Relaxed structures: Hf3ZrO8

Biaxial strain was applied to Hf3ZrO8 in the (100) plane. Positive strain is tensile. The atoms and the rest of the lattice relaxed, so that the only stress is the imposed one.

Hf3ZrO8 (P-4m2), +1% biaxial strain in the (100) plane, relaxed in PBEsol (Quantum ESPRESSO):
{"group": "Pmm2", "cell": {"a": 3.542, "b": 3.605, "c": 10.408}, "sites": [["Hf", "1a", 0, 0, 0.5006], ["Hf", "1d", 0.5, 0.5, 0.2498], ["Hf", "1d", 0.5, 0.5, 0.7488], ["O", "1b", 0, 0.5, 0.1002], ["O", "1b", 0, 0.5, 0.3504], ["O", "1b", 0, 0.5, 0.5991], ["O", "1b", 0, 0.5, 0.8492], ["O", "1c", 0.5, 0, 0.1516], ["O", "1c", 0.5, 0, 0.4002], ["O", "1c", 0.5, 0, 0.6504], ["O", "1c", 0.5, 0, 0.8991], ["Zr", "1a", 0, 0, 0.0006]]}

Hf3ZrO8 (P-4m2), +2% biaxial strain in the (100) plane, relaxed in PBEsol (Quantum ESPRESSO):
{"group": "Pmm2", "cell": {"a": 3.515, "b": 3.641, "c": 10.511}, "sites": [["Hf", "1a", 0, 0, 0.5014], ["Hf", "1d", 0.5, 0.5, 0.2489], ["Hf", "1d", 0.5, 0.5, 0.7479], ["O", "1b", 0, 0.5, 0.0982], ["O", "1b", 0, 0.5, 0.3489], ["O", "1b", 0, 0.5, 0.5971], ["O", "1b", 0, 0.5, 0.8476], ["O", "1c", 0.5, 0, 0.1537], ["O", "1c", 0.5, 0, 0.4018], ["O", "1c", 0.5, 0, 0.6525], ["O", "1c", 0.5, 0, 0.9007], ["Zr", "1a", 0, 0, 0.0014]]}

Hf3ZrO8 (P-4m2), +3% biaxial strain in the (100) plane, relaxed in PBEsol (Quantum ESPRESSO):
{"group": "Pmm2", "cell": {"a": 3.489, "b": 3.677, "c": 10.614}, "sites": [["Hf", "1a", 0, 0, 0.5024], ["Hf", "1d", 0.5, 0.5, 0.2478], ["Hf", "1d", 0.5, 0.5, 0.7467], ["O", "1b", 0, 0.5, 0.0965], ["O", "1b", 0, 0.5, 0.3472], ["O", "1b", 0, 0.5, 0.5953], ["O", "1b", 0, 0.5, 0.8459], ["O", "1c", 0.5, 0, 0.1556], ["O", "1c", 0.5, 0, 0.4035], ["O", "1c", 0.5, 0, 0.6543], ["O", "1c", 0.5, 0, 0.9025], ["Zr", "1a", 0, 0, 0.0023]]}

Hf3ZrO8 (P-4m2), +3% biaxial strain in the (100) plane, other dimensions held, relaxed in PBEsol (Quantum ESPRESSO):
{"group": "Pmm2", "cell": {"a": 3.57, "b": 3.677, "c": 10.614}, "sites": [["Hf", "1a", 0, 0, 0.5015], ["Hf", "1d", 0.5, 0.5, 0.2488], ["Hf", "1d", 0.5, 0.5, 0.7477], ["O", "1b", 0, 0.5, 0.0954], ["O", "1b", 0, 0.5, 0.3452], ["O", "1b", 0, 0.5, 0.5943], ["O", "1b", 0, 0.5, 0.8439], ["O", "1c", 0.5, 0, 0.1566], ["O", "1c", 0.5, 0, 0.4054], ["O", "1c", 0.5, 0, 0.6553], ["O", "1c", 0.5, 0, 0.9044], ["Zr", "1a", 0, 0, 0.0015]]}
